Crystal record: Mg4CuGaO6 (P2/m)

The starting structure is that of Mg2ZnO3 (P-3m1), with Zn replaced by equal parts of Cu and Ga in one ordered arrangement.

How was it computed?
Structure relaxed by PBEsol in the program VASP. Also run on that structure: the hybrid HSE06 (VASP). Relaxed separately: the machine-learned potential SevenNet-l3i5.

Computing times, on virtual CPUs of a shared server
Method | k-points | One run
PBEsol (VASP) | 5×8×3 | 2.3 min on 1 CPU
mBJ (VASP) | 5×8×3 | 12 min on 1 CPU
HSE06 (VASP) | 3×4×2 | 5.7 min on 4 CPUs
SevenNet-l3i5 | n/a | 1.8 s on 1 CPU
One run is the wall time to compute the 12-atom cell from scratch, at fixed geometry with those k-points, plus any analysis of its bands, orbitals and charges, which differs between methods.

A machine-learned potential finds that this structure, once disturbed, distorts and gains at least 32 meV per atom. The HSE06 k-mesh misses a band edge, which was reached by a step of 0.08 eV along the PBEsol bands.

What does the calculation predict?
Property | PBEsol | HSE06 | SevenNet-l3i5
Band gap (eV) | 0.49 | 2.12 | n/a
Formation energy (eV/atom) | −2.217 | n/a | −2.104
Volume per atom (Å³) | 9.59 | n/a | 9.90
Bulk modulus (GPa) | 146 | n/a | 136
Harmonic-mean electron mass (m_e) | 0.578 | n/a | n/a
Shear modulus (GPa) | 84 | n/a | 73

In PBEsol the gap is indirect; the valence edge is mainly Cu d.

What is known of its stability?
At 0 K, PBEsol finds no imaginary vibration at the zone centre, though SevenNet-l3i5 finds it unstable, with imaginary vibration in a supercell of 48 atoms (down to 29i cm⁻¹).

Where are the atoms?
data_Mg4CuGaO6
_symmetry_space_group_name_H-M 'P2/m'
_symmetry_Int_Tables_number 10
_cell_length_a 5.212
_cell_length_b 3.033
_cell_length_c 7.306
_cell_angle_alpha 90
_cell_angle_beta 94.76
_cell_angle_gamma 90
loop_
_atom_site_label
_atom_site_fract_x
_atom_site_fract_y
_atom_site_fract_z
O1 0.7765 0.5 0.1855
O2 0.3266 0 0.1584
O3 0 0 0.5
O4 0.5 0.5 0.5
Mg1 0.1431 0.5 0.3241
Mg2 0.6538 0 0.342
Cu1 0 0 0
Ga1 0.5 0.5 0